Relaxed structures: CuI

Films of CuI with (10-10) faces were cut to different thicknesses. Each has the bulk's composition, and bare surfaces. The in-plane lattice was held at the bulk's, and all atoms relaxed.

CuI (P63mc), relaxed in PBEsol (GPAW):
{"group": "P6_3mc", "cell": {"a": 4.212, "c": 6.937}, "sites": [["Cu", "2b", "1/3", "2/3", 0.3738], ["I", "2b", "1/3", "2/3", 0.0012]]}

The (10-10) surface of CuI (P63mc), 3.6 Å film, relaxed in PBEsol (GPAW):
4
Lattice="4.2119 0 0 0 6.9372 0 0 0 14.2095" pbc="T T F"
I 2.106 6.769 6.24
Cu 0 1.036 6.905
Cu 2.106 4.504 7.305
I 0 3.3 7.97

The (10-10) surface of CuI (P63mc), 7.3 Å film, relaxed in PBEsol (GPAW):
8
Lattice="4.2119 0 0 0 6.9372 0 0 0 17.838" pbc="T T F"
I 2.106 0.007 6.354
Cu 2.106 4.64 7.27
Cu 0 0.692 7.671
I 0 3.332 7.712
I 0 6.801 10.126
Cu 0 4.161 10.167
Cu 2.106 1.171 10.568
I 2.106 3.476 11.484

The (10-10) surface of CuI (P63mc), 10.9 Å film, relaxed in PBEsol (GPAW):
12
Lattice="4.2119 0 0 0 6.9372 0 0 0 21.4665" pbc="T T F"
I 2.106 0.025 6.351
Cu 2.106 4.678 7.319
Cu 0 0.701 7.653
I 0 3.347 7.693
Cu 0 4.307 10.1
I 0 6.888 10.125
I 2.106 3.419 11.342
Cu 2.106 0.838 11.367
Cu 2.106 4.169 13.813
I 2.106 6.815 13.774
Cu 0 1.209 14.148
I 0 3.494 15.116

The (10-10) surface of CuI (P63mc), 14.5 Å film, relaxed in PBEsol (GPAW):
16
Lattice="4.2119 0 0 0 6.9372 0 0 0 25.095" pbc="T T F"
I 2.106 0.032 6.342
Cu 2.106 4.685 7.312
Cu 0 0.707 7.645
I 0 3.353 7.682
Cu 0 4.317 10.084
I 0 6.898 10.117
Cu 2.106 0.852 11.328
I 2.106 3.436 11.333
Cu 2.106 4.321 13.767
I 2.106 6.905 13.762
Cu 0 0.849 15.011
I 0 3.43 14.978
I 0 6.821 17.413
Cu 0 4.175 17.451
Cu 2.106 1.216 17.783
I 2.106 3.5 18.753
